Relaxed structures: In7AlAs8

One point defect at a time was put into In7AlAs8: Al-on-In antisite (site 2 of 5); As-on-In antisite (site 3 of 5); In vacancy (site 4 of 5). The perfect cell has 32 atoms. Its lattice was held, and the atoms relaxed.

In7AlAs8 (Pmm2), relaxed in revPBE0:
{"group": "Pmm2", "cell": {"a": 4.297, "b": 8.592, "c": 12.167}, "sites": [["Al", "1a", 0, 0, 0.6244], ["As", "1c", 0.5, 0, 0.25], ["As", "1c", 0.5, 0, 0.7357], ["As", "1d", 0.5, 0.5, 0.2546], ["As", "1d", 0.5, 0.5, 0.7498], ["As", "2g", 0, 0.2387, 0.5073], ["As", "2g", 0, 0.2491, 0.9977], ["In", "1a", 0, 0, 0.1244], ["In", "1b", 0, 0.5, 0.1257], ["In", "1b", 0, 0.5, 0.6251], ["In", "2h", 0.5, 0.2452, 0.8705], ["In", "2h", 0.5, 0.246, 0.3796]]}

A neutral Al-on-In antisite (site 2 of 5) in In7AlAs8 (Pmm2), 32-atom cell, relaxed in r2SCAN:
32
Lattice="8.5619 0 0 0 -8.5656 0 -4.281 0 -12.0901" pbc="T T T"
As 0.008 -6.433 -12.063
As 4.273 -6.433 -12.063
In -2.14 -2.095 -10.574
In -2.14 -6.466 -10.529
In 2.14 -6.464 -10.51
In 2.14 -2.097 -10.477
As -2.14 -4.271 -9.085
As 2.14 -4.298 -9.02
As -2.14 -0.008 -8.903
As 2.14 -8.542 -8.844
Al -0.023 -8.549 -7.52
Al 4.304 -8.549 -7.52
In -0.026 -4.304 -7.528
In 4.306 -4.304 -7.528
As -0.002 -2.044 -6.136
As 4.283 -2.044 -6.136
As -0.102 -6.526 -6.047
As 4.383 -6.526 -6.047
In 2.14 -6.457 -4.588
Al 6.421 -6.46 -4.593
In 2.14 -2.107 -4.59
In 6.421 -2.111 -4.589
As 6.421 -4.385 -3.176
As 6.421 -8.463 -3.122
As 2.14 -4.28 -3.075
As 2.14 -0.001 -3.017
In -0.031 -8.55 -1.533
In 4.312 -8.55 -1.533
In -0.028 -4.3 -1.547
In 4.309 -4.3 -1.547
As 4.317 -2.133 0
As 8.526 -2.133 0

A neutral Al-on-In antisite (site 2 of 5) in In7AlAs8 (Pmm2), 32-atom cell, relaxed in PBEsol:
32
Lattice="8.534 0 0 0 -8.5482 0 -4.267 0 -12.0533" pbc="T T T"
As 0.007 -6.419 -12.029
As 4.26 -6.419 -12.029
In -2.134 -6.454 -10.496
In 2.134 -6.452 -10.479
In -2.134 -2.091 -10.544
In 2.134 -2.093 -10.445
As -2.133 -4.262 -9.06
As 2.134 -4.29 -8.995
As -2.133 -0.009 -8.881
As 2.134 -8.526 -8.823
Al -0.022 -8.531 -7.5
Al 4.289 -8.531 -7.5
In -0.025 -4.296 -7.504
In 4.292 -4.296 -7.504
As -0.001 -2.044 -6.116
As 4.268 -2.044 -6.116
As -0.098 -6.509 -6.028
As 4.365 -6.509 -6.028
In 2.134 -6.442 -4.572
Al 6.401 -6.443 -4.576
In 2.134 -2.104 -4.573
In 6.401 -2.107 -4.573
As 6.401 -4.37 -3.162
As 6.401 -8.449 -3.111
As 2.134 -4.271 -3.065
As 2.134 -0.001 -3.009
In -0.031 -8.533 -1.526
In 4.298 -8.533 -1.526
In -0.028 -4.29 -1.541
In 4.295 -4.29 -1.541
As 4.304 -2.129 -0.001
As 8.497 -2.129 -0.001

A neutral Al-on-In antisite (site 2 of 5) in In7AlAs8 (Pmm2), 32-atom cell, relaxed in revPBE0:
32
Lattice="8.5941 0 0 0 -8.5915 0 -4.2971 0 -12.1668" pbc="T T T"
As 0.008 -6.452 -12.14
As 4.289 -6.452 -12.14
In -2.149 -6.484 -10.598
In 2.149 -6.481 -10.578
In -2.149 -2.104 -10.64
In 2.149 -2.106 -10.55
As -2.149 -4.286 -9.14
As 2.149 -4.31 -9.078
As -2.149 -0.007 -8.965
As 2.149 -8.569 -8.909
Al -0.023 -8.575 -7.568
Al 4.32 -8.575 -7.568
In -0.025 -4.316 -7.578
In 4.322 -4.316 -7.578
As -0.002 -2.053 -6.171
As 4.299 -2.053 -6.171
As -0.099 -6.542 -6.085
As 4.396 -6.542 -6.085
In 2.149 -6.477 -4.615
Al 6.446 -6.48 -4.62
In 2.149 -2.113 -4.618
In 6.446 -2.116 -4.619
As 6.446 -4.395 -3.19
As 6.446 -8.492 -3.137
As 2.149 -4.293 -3.094
As 2.149 -0.001 -3.037
In -0.026 -4.313 -1.557
In 4.324 -4.313 -1.557
In -0.029 -8.575 -1.542
In 4.326 -8.575 -1.542
As 4.331 -2.139 0
As 8.56 -2.139 0

A neutral Al-on-In antisite (site 2 of 5) in In7AlAs8 (Pmm2), 32-atom cell, relaxed in HSE06:
32
Lattice="8.5643 0 0 0 -8.5597 0 -4.2821 0 -12.1023" pbc="T T T"
As 0.008 -6.428 -12.076
As 4.275 -6.428 -12.076
In -2.141 -2.096 -10.585
In -2.141 -6.46 -10.541
In 2.141 -6.458 -10.522
In 2.141 -2.098 -10.492
As -2.141 -4.27 -9.092
As 2.141 -4.295 -9.029
As 2.141 -8.537 -8.86
As -2.141 -0.008 -8.917
Al -0.023 -8.543 -7.529
Al 4.305 -8.543 -7.529
In -0.025 -4.301 -7.537
In 4.307 -4.301 -7.537
As -0.099 -6.518 -6.052
As 4.381 -6.518 -6.052
As -0.002 -2.045 -6.139
As 4.284 -2.045 -6.139
In 2.141 -6.453 -4.591
Al 6.423 -6.455 -4.596
In 2.141 -2.105 -4.594
In 6.423 -2.108 -4.594
As 6.423 -4.378 -3.174
As 6.423 -8.46 -3.121
As 2.141 -4.277 -3.078
As 2.141 -0.001 -3.02
In -0.029 -8.544 -1.534
In 4.311 -8.544 -1.534
In -0.027 -4.297 -1.549
In 4.309 -4.297 -1.549
As 4.317 -2.132 0
As 8.53 -2.132 0

A neutral As-on-In antisite (site 3 of 5) in In7AlAs8 (Pmm2), 32-atom cell, relaxed in r2SCAN:
32
Lattice="8.5619 0 0 0 -8.5656 0 -4.281 0 -12.0901" pbc="T T T"
As 4.281 -6.421 -12.073
As 4.281 -2.145 -12.073
As 0 -6.412 -12.044
As 0 -2.154 -12.044
In -2.156 -6.463 -10.518
In 2.156 -6.463 -10.518
In -2.156 -2.102 -10.518
In 2.156 -2.102 -10.518
As -2.187 -4.283 -9.026
As 2.187 -4.283 -9.026
As -2.139 0 -8.898
As 2.139 0 -8.898
Al 0 0 -7.564
Al 4.281 0 -7.576
In 0 -4.283 -7.522
As 4.281 -4.283 -7.529
As 4.281 -6.572 -6.16
As 4.281 -1.994 -6.16
As 0 -6.538 -6.135
As 0 -2.027 -6.135
In 2.152 -6.47 -4.6
In 6.41 -6.47 -4.6
In 2.152 -2.096 -4.6
In 6.41 -2.096 -4.6
As 2.148 -4.283 -3.103
As 6.414 -4.283 -3.103
As 2.148 0 -3.01
As 6.414 0 -3.01
In 0 -4.283 -1.55
In 4.281 -4.283 -1.531
In 0 0 -1.502
In 4.281 0 -1.474

A neutral As-on-In antisite (site 3 of 5) in In7AlAs8 (Pmm2), 32-atom cell, relaxed in PBEsol:
32
Lattice="8.534 0 0 0 -8.5482 0 -4.267 0 -12.0533" pbc="T T T"
As 0 -6.396 -12.007
As 4.267 -6.408 -12.039
As 0 -2.153 -12.007
As 4.267 -2.141 -12.039
In -2.15 -6.448 -10.486
In 2.15 -6.448 -10.486
In -2.15 -2.1 -10.486
In 2.15 -2.1 -10.486
As -2.181 -4.274 -8.996
As 2.181 -4.274 -8.996
As -2.132 0 -8.876
As 2.132 0 -8.876
Al 4.267 0 -7.556
In 0 -4.274 -7.498
As 4.267 -4.274 -7.503
Al 0 0 -7.542
As 0 -6.522 -6.114
As 4.267 -6.544 -6.146
As 0 -2.026 -6.114
As 4.267 -2.004 -6.146
In 2.146 -6.455 -4.585
In 6.388 -6.455 -4.585
In 2.146 -2.093 -4.585
In 6.388 -2.093 -4.585
As 2.141 -4.274 -3.092
As 6.393 -4.274 -3.092
As 2.145 0 -3.002
As 6.389 0 -3.002
In 0 -4.274 -1.545
In 4.267 -4.274 -1.525
In 0 0 -1.5
In 4.267 0 -1.463

A neutral In vacancy (site 4 of 5) in In7AlAs8 (Pmm2), 32-atom cell, relaxed in r2SCAN:
31
Lattice="8.5619 0 0 0 -8.5656 0 -4.281 0 -12.0901" pbc="T T T"
As -4.267 -6.457 -12.063
As -0.013 -6.457 -12.063
As -4.105 -2.182 -11.873
As -0.175 -2.182 -11.873
In 2.14 -2.119 -10.564
In 2.14 -6.483 -10.53
In -2.14 -6.44 -10.478
As -2.14 -4.021 -9.36
As 2.14 -4.293 -9.063
As -2.14 -0.037 -8.961
As 2.14 -0.021 -8.891
In -0.101 -4.242 -7.67
In 4.382 -4.242 -7.67
Al -0.035 -0.001 -7.596
Al 4.316 -0.001 -7.596
As -0.038 -6.491 -6.176
As 4.318 -6.491 -6.176
As -0.007 -2.042 -6.155
As 4.288 -2.042 -6.155
In 2.14 -6.437 -4.637
In 2.14 -2.131 -4.599
In 6.421 -2.114 -4.584
In 6.421 -6.473 -4.546
As 2.14 -4.296 -3.063
As 6.421 -4.275 -3.036
As 2.14 0 -3.039
As 6.421 -0.04 -2.954
In 0.011 -4.242 -1.444
In 4.27 -4.242 -1.444
In 0.043 -0.099 -1.42
In 4.238 -0.099 -1.42

A neutral In vacancy (site 4 of 5) in In7AlAs8 (Pmm2), 32-atom cell, relaxed in PBEsol:
31
Lattice="8.534 0 0 0 -8.5482 0 -4.267 0 -12.0533" pbc="T T T"
As -4.239 -6.444 -12.013
As -0.028 -6.444 -12.013
As -4.006 -2.188 -11.769
As -0.261 -2.188 -11.769
In 2.134 -2.116 -10.583
In 2.134 -6.475 -10.499
In -2.134 -6.401 -10.394
As -2.134 -3.903 -9.411
As 2.134 -4.277 -9.051
As -2.134 -0.114 -9.006
As 2.134 -0.038 -8.879
In -0.121 -4.225 -7.671
In 4.388 -4.225 -7.671
Al -0.052 -0.004 -7.598
Al 4.319 -0.004 -7.598
As -0.053 -6.473 -6.175
As 4.32 -6.473 -6.175
As -0.012 -2.041 -6.141
As 4.279 -2.041 -6.141
In 2.134 -6.42 -4.646
In 2.134 -2.136 -4.584
In 6.401 -2.11 -4.56
In 6.401 -6.464 -4.513
As 2.133 -8.547 -3.033
As 2.133 -4.296 -3.048
As 6.401 -4.264 -3.004
As 6.401 -0.049 -2.913
In 0.016 -4.217 -1.416
In 4.251 -4.217 -1.416
In 0.057 -0.119 -1.389
In 4.21 -0.119 -1.389

A neutral In vacancy (site 4 of 5) in In7AlAs8 (Pmm2), 32-atom cell, relaxed in HSE06:
31
Lattice="8.5643 0 0 0 -8.5597 0 -4.2821 0 -12.1023" pbc="T T T"
As -4.117 -2.184 -11.9
As -0.165 -2.184 -11.9
In -2.141 -6.452 -10.595
In 2.141 -2.121 -10.562
In 2.141 -6.473 -10.541
As -2.141 -4.112 -9.324
As 2.141 -4.292 -9.069
As -2.141 -8.487 -8.913
As 2.141 -0.014 -8.905
In -0.083 -4.248 -7.661
In 4.365 -4.248 -7.661
Al -0.012 -8.545 -7.575
Al 4.294 -8.545 -7.575
As -0.027 -6.478 -6.151
As 4.309 -6.478 -6.151
As -0.007 -2.043 -6.161
As 4.29 -2.043 -6.161
In 2.141 -6.433 -4.611
In 2.141 -2.125 -4.607
In 6.423 -2.114 -4.597
In 6.423 -6.468 -4.544
As 2.141 -4.28 -3.066
As 6.423 -4.267 -3.05
As 2.141 -0.008 -3.039
As 6.423 -0.047 -2.972
In 0.007 -4.236 -1.464
In 4.275 -4.236 -1.464
In 0.035 -0.112 -1.438
In 4.247 -0.112 -1.438
As 4.294 -6.457 -0.006
As 8.553 -6.457 -0.006
